Relaxed structures: YAl4N5

The amount of C in YAl4N5 was varied, by putting it in place of one N atom (site 1 of 3) in cells of 40 and 10 atoms. In each cell the atoms and the lattice relaxed.

C substituting for N (site 1 of 3) in YAl4N5 (R-3m), 5% C, spin-polarized, relaxed in PBEsol (VASP):
{"group": "R3m", "cell": {"a": 5.986, "c": 36.791}, "sites": [["Al", "3a", 0, 0, 0.1984], ["Al", "3a", 0, 0, 0.4051], ["Al", "3a", 0, 0, 0.5952], ["Al", "3a", 0, 0, 0.8017], ["Al", "9b", 0.0001, 0.5, 0.8019], ["Al", "9b", 0.0003, 0.5001, 0.1983], ["Al", "9b", 0.0012, 0.5006, 0.5948], ["Al", "9b", 0.1685, 0.3369, 0.7385], ["C", "3a", 0, 0, 0.7067], ["N", "3a", 0, 0, 0.1039], ["N", "3a", 0, 0, 0.2905], ["N", "3a", 0, 0, 0.5001], ["N", "3a", 0, 0, 0.8964], ["N", "9b", 0.001, 0.5005, 0.104], ["N", "9b", 0.1667, 0.3334, 0.8335], ["N", "9b", 0.1668, 0.3336, 0.0418], ["N", "9b", 0.1671, 0.3343, 0.2296], ["N", "9b", 0.1673, 0.3346, 0.6252], ["Y", "3a", 0, 0, 0.0007], ["Y", "9b", 0.0036, 0.5018, 0.9995]]}

C substituting for N (site 1 of 3) in YAl4N5 (R-3m), 20% C, spin-polarized, relaxed in PBEsol (VASP):
10
Lattice="-2.9854 0 0 1.4927 -2.5854 0 1.4927 0.8618 12.5543" pbc="T T T"
Y 0 0 0.125
N 0 -1.724 1.647
Al -1.493 -0.862 2.757
N 0 0 3.93
Al 0 -1.724 5.082
N -1.493 -0.862 6.245
Al 0 0 7.403
N 0 -1.724 8.56
Al 1.493 -0.862 9.743
C 0 0 11.002
